PbSi5C5Sn (P3m1)

This crystal was built from GeSi5C5Sn (P3m1; itself made from SiC by substitution) by replacing Ge by Pb.

The geometry is from rev-vdW-DF2 (VASP, 520 eV cutoff) under symmetry constraints.

Computing times, on virtual CPUs of a shared server
Method | k-points | One run
rev-vdW-DF2 (VASP) | 13×13×2 | 2.5 min on 4 CPUs
r2SCAN+rVV10 (VASP) | 13×13×2 | 7 min on 4 CPUs
One run is the wall time to compute the 12-atom cell from scratch, at fixed geometry with those k-points, plus any analysis of its bands, orbitals and charges, which differs between methods.

A machine-learned potential finds that this structure, once disturbed, distorts and gains at least 5 meV per atom. The density of states is a broadened average over interpolated bands, and can be 20% or more from the value at the Fermi level itself. The formation energy's elemental references include diamond-cubic C.

The crystal is trigonal (P3m1). Its primitive cell in extended XYZ format, in Å:
12
Lattice="1.56 2.7021 0 -3.1201 0 0 0 0 19.384" pbc="T T T"
C -1.56 0.901 16.198
C -1.56 0.901 8.625
C 0 1.801 13.683
C 0 0 11.162
C 0 1.801 18.704
Si 0 1.801 15.588
Si 0 0 8.008
Si 0 0 13.068
Si -1.56 0.901 10.542
Si -1.56 0.901 18.115
Pb 0 0 5.196
Sn 0 1.801 1.572

Method | Formation energy (eV/atom) | Volume per atom (Å³) | Density of states within 0.4 eV of E_F (states/eV per atom)
rev-vdW-DF2 | −0.102 | 13.62 | 0.13

It has no band gap in rev-vdW-DF2.